Relaxed structures: Ga2AlNP2

The amount of In in Ga2AlNP2 was varied, by putting it in place of one Al atom (next to 1 N) in cells of 36 and 24 atoms. In each cell the atoms and the lattice relaxed.

In substituting for Al (next to 1 N) in Ga2AlNP2 (P3m1), 16.7% In, relaxed in r2SCAN (VASP):
{"group": "P31m", "cell": {"a": 6.338, "c": 18.082}, "sites": [["Al", "2b", "1/3", "2/3", 0.9875], ["Al", "3c", 0, 0.668, 0.4934], ["Ga", "1a", 0, 0, 0.3106], ["Ga", "1a", 0, 0, 0.6738], ["Ga", "2b", "1/3", "2/3", 0.3133], ["Ga", "2b", "1/3", "2/3", 0.6721], ["Ga", "3c", 0, 0.6616, 0.1745], ["Ga", "3c", 0, 0.6693, 0.8514], ["In", "1a", 0, 0, 0.9967], ["N", "1a", 0, 0, 0.202], ["N", "1a", 0, 0, 0.8762], ["N", "2b", "1/3", "2/3", 0.205], ["N", "2b", "1/3", "2/3", 0.8835], ["P", "1a", 0, 0, 0.5439], ["P", "2b", "1/3", "2/3", 0.5424], ["P", "3c", 0, 0.6405, 0.0449], ["P", "3c", 0, 0.665, 0.7211], ["P", "3c", 0, 0.6684, 0.363]]}

In substituting for Al (next to 1 N) in Ga2AlNP2 (P3m1), 16.7% In, relaxed in PBEsol (VASP):
{"group": "P31m", "cell": {"a": 6.319, "c": 18.082}, "sites": [["Al", "2b", "1/3", "2/3", 0.9869], ["Al", "3c", 0, 0.6684, 0.4932], ["Ga", "1a", 0, 0, 0.3103], ["Ga", "1a", 0, 0, 0.6742], ["Ga", "2b", "1/3", "2/3", 0.313], ["Ga", "2b", "1/3", "2/3", 0.672], ["Ga", "3c", 0, 0.6621, 0.175], ["Ga", "3c", 0, 0.6693, 0.8516], ["In", "1a", 0, 0, 0.9965], ["N", "1a", 0, 0, 0.2019], ["N", "1a", 0, 0, 0.876], ["N", "2b", "1/3", "2/3", 0.205], ["N", "2b", "1/3", "2/3", 0.8827], ["P", "1a", 0, 0, 0.5447], ["P", "2b", "1/3", "2/3", 0.5428], ["P", "3c", 0, 0.6406, 0.0454], ["P", "3c", 0, 0.6648, 0.7214], ["P", "3c", 0, 0.6685, 0.3627]]}

In substituting for Al (next to 1 N) in Ga2AlNP2 (P3m1), 16.7% In, relaxed in BEEF-vdW (VASP):
{"group": "P31m", "cell": {"a": 6.421, "c": 18.278}, "sites": [["Al", "2b", "1/3", "2/3", 0.0122], ["Al", "3c", 0, 0.3321, 0.5063], ["Ga", "1a", 0, 0, 0.3268], ["Ga", "1a", 0, 0, 0.6886], ["Ga", "2b", "1/3", "2/3", 0.3284], ["Ga", "2b", "1/3", "2/3", 0.6857], ["Ga", "3c", 0, 0.33, 0.149], ["Ga", "3c", 0, 0.3394, 0.8259], ["In", "1a", 0, 0, 0.0027], ["N", "1a", 0, 0, 0.1236], ["N", "1a", 0, 0, 0.7974], ["N", "2b", "1/3", "2/3", 0.1161], ["N", "2b", "1/3", "2/3", 0.7942], ["P", "1a", 0, 0, 0.457], ["P", "2b", "1/3", "2/3", 0.4584], ["P", "3c", 0, 0.3315, 0.6361], ["P", "3c", 0, 0.3349, 0.2795], ["P", "3c", 0, 0.3605, 0.9557]]}

In substituting for Al (next to 1 N) in Ga2AlNP2 (P3m1), 25% In, relaxed in r2SCAN (VASP):
24
Lattice="1.833 -3.1748 0 1.833 3.1748 0 0 0 36.3488" pbc="T T T"
In 1.833 -1.058 0.185
N 1.833 -1.058 2.35
Ga 1.833 1.058 2.885
P 1.833 1.058 5.236
Ga 1.833 -1.058 6.113
P 1.833 -1.058 8.453
Al 1.833 1.058 9.347
P 1.833 1.058 11.698
Ga 1.833 -1.058 12.611
N 1.833 -1.058 14.567
Ga 1.833 1.058 15.105
P 1.833 1.058 17.455
Al 1.833 -1.058 18.364
N 1.833 -1.058 20.247
Ga 1.833 1.058 20.776
P 1.833 1.058 23.134
Ga 1.833 -1.058 24.001
P 1.833 -1.058 26.353
Al 1.833 1.058 27.237
P 1.833 1.058 29.602
Ga 1.833 -1.058 30.506
N 1.833 -1.058 32.473
Ga 1.833 1.058 32.989
P 1.833 1.058 35.336

In substituting for Al (next to 1 N) in Ga2AlNP2 (P3m1), 25% In, relaxed in PBEsol (VASP):
24
Lattice="1.8276 -3.1654 0 1.8276 3.1654 0 0 0 36.3396" pbc="T T T"
In 1.828 -1.055 0.197
N 1.828 -1.055 2.355
Ga 1.828 1.055 2.876
P 1.828 1.055 5.226
Ga 1.828 -1.055 6.106
P 1.828 -1.055 8.439
Al 1.828 1.055 9.348
P 1.828 1.055 11.7
Ga 1.828 -1.055 12.615
N 1.828 -1.055 14.567
Ga 1.828 1.055 15.096
P 1.828 1.055 17.443
Al 1.828 -1.055 18.365
N 1.828 -1.055 20.254
Ga 1.828 1.055 20.769
P 1.828 1.055 23.125
Ga 1.828 -1.055 23.995
P 1.828 -1.055 26.339
Al 1.828 1.055 27.238
P 1.828 1.055 29.601
Ga 1.828 -1.055 30.507
N 1.828 -1.055 32.47
Ga 1.828 1.055 32.966
P 1.828 1.055 35.322

In substituting for Al (next to 1 N) in Ga2AlNP2 (P3m1), 25% In, relaxed in BEEF-vdW (VASP):
24
Lattice="1.857 -3.2164 0 1.857 3.2164 0 0 0 36.7784" pbc="T T T"
In 1.857 -1.072 0.192
N 1.857 -1.072 2.385
Ga 1.857 1.072 2.935
P 1.857 1.072 5.319
Ga 1.857 -1.072 6.205
P 1.857 -1.072 8.576
Al 1.857 1.072 9.459
P 1.857 1.072 11.824
Ga 1.857 -1.072 12.742
N 1.857 -1.072 14.726
Ga 1.857 1.072 15.29
P 1.857 1.072 17.672
Al 1.857 -1.072 18.572
N 1.857 -1.072 20.474
Ga 1.857 1.072 21.028
P 1.857 1.072 23.416
Ga 1.857 -1.072 24.292
P 1.857 -1.072 26.676
Al 1.857 1.072 27.553
P 1.857 1.072 29.932
Ga 1.857 -1.072 30.843
N 1.857 -1.072 32.839
Ga 1.857 1.072 33.369
P 1.857 1.072 35.754
